Relaxed structures: ZrAg2In

One point defect at a time was put into ZrAg2In: Zr vacancy; In vacancy. The perfect cell has 32 atoms. Its lattice was held, and the atoms relaxed.

ZrAg2In (Fm-3m), relaxed in PBEsol (our DFT code):
{"group": "Fm-3m", "cell": {"a": 6.7}, "sites": [["Ag", "8c", 0.25, 0.25, 0.25], ["In", "4b", 0, 0, 0.5], ["Zr", "4a", 0, 0, 0]]}

ZrAg2In (Fm-3m), relaxed in r2SCAN+SOC (our DFT code):
{"group": "Fm-3m", "cell": {"a": 6.757}, "sites": [["Ag", "8c", 0.25, 0.25, 0.25], ["In", "4b", 0, 0, 0.5], ["Zr", "4a", 0, 0, 0]]}

ZrAg2In (Fm-3m), relaxed in LDA (CP2K):
{"group": "Fm-3m", "cell": {"a": 6.645}, "sites": [["Ag", "8c", 0.25, 0.25, 0.25], ["In", "4b", 0, 0, 0.5], ["Zr", "4a", 0, 0, 0]]}

A neutral Zr vacancy in ZrAg2In (Fm-3m), 32-atom cell, relaxed in r2SCAN (our DFT code):
{"group": "Fm-3m", "cell": {"a": 13.517}, "sites": [["Ag", "32f", 0.116, 0.116, 0.116], ["Ag", "32f", 0.1263, 0.1263, 0.3737], ["In", "8c", 0.25, 0.25, 0.25], ["In", "24e", 0, 0, 0.2523], ["Zr", "4b", 0, 0, 0.5], ["Zr", "24d", 0, 0.25, 0.25]]}

A neutral Zr vacancy in ZrAg2In (Fm-3m), 32-atom cell, relaxed in PBEsol (our DFT code):
{"group": "Fm-3m", "cell": {"a": 13.399}, "sites": [["Ag", "32f", 0.1171, 0.1171, 0.1171], ["Ag", "32f", 0.1259, 0.1259, 0.3741], ["In", "8c", 0.25, 0.25, 0.25], ["In", "24e", 0, 0, 0.2515], ["Zr", "4b", 0, 0, 0.5], ["Zr", "24d", 0, 0.25, 0.25]]}

A neutral Zr vacancy in ZrAg2In (Fm-3m), 32-atom cell, relaxed in r2SCAN+SOC (our DFT code):
{"group": "Fm-3m", "cell": {"a": 13.513}, "sites": [["Ag", "32f", 0.1159, 0.1159, 0.1159], ["Ag", "32f", 0.1263, 0.1263, 0.3737], ["In", "8c", 0.25, 0.25, 0.25], ["In", "24e", 0, 0, 0.2524], ["Zr", "4b", 0, 0, 0.5], ["Zr", "24d", 0, 0.25, 0.25]]}

A neutral In vacancy in ZrAg2In (Fm-3m), 32-atom cell, relaxed in r2SCAN (our DFT code):
{"group": "Fm-3m", "cell": {"a": 13.517}, "sites": [["Ag", "32f", 0.1137, 0.1137, 0.3863], ["Ag", "32f", 0.1278, 0.1278, 0.1278], ["In", "4a", 0, 0, 0], ["In", "24d", 0, 0.25, 0.25], ["Zr", "8c", 0.25, 0.25, 0.25], ["Zr", "24e", 0, 0, 0.2433]]}

A neutral In vacancy in ZrAg2In (Fm-3m), 32-atom cell, relaxed in PBEsol (our DFT code):
{"group": "Fm-3m", "cell": {"a": 13.399}, "sites": [["Ag", "32f", 0.1139, 0.1139, 0.3861], ["Ag", "32f", 0.1277, 0.1277, 0.1277], ["In", "4a", 0, 0, 0], ["In", "24d", 0, 0.25, 0.25], ["Zr", "8c", 0.25, 0.25, 0.25], ["Zr", "24e", 0, 0, 0.2435]]}

A neutral In vacancy in ZrAg2In (Fm-3m), 32-atom cell, relaxed in r2SCAN+SOC (our DFT code):
{"group": "Fm-3m", "cell": {"a": 13.513}, "sites": [["Ag", "32f", 0.1137, 0.1137, 0.3863], ["Ag", "32f", 0.1278, 0.1278, 0.1278], ["In", "4a", 0, 0, 0], ["In", "24d", 0, 0.25, 0.25], ["Zr", "8c", 0.25, 0.25, 0.25], ["Zr", "24e", 0, 0, 0.2432]]}

A neutral In vacancy in ZrAg2In (Fm-3m), 32-atom cell, relaxed in LDA (CP2K):
{"group": "Fm-3m", "cell": {"a": 13.291}, "sites": [["Ag", "32f", 0.114, 0.114, 0.386], ["Ag", "32f", 0.1277, 0.1277, 0.1277], ["In", "4a", 0, 0, 0], ["In", "24d", 0, 0.25, 0.25], ["Zr", "8c", 0.25, 0.25, 0.25], ["Zr", "24e", 0, 0, 0.2436]]}
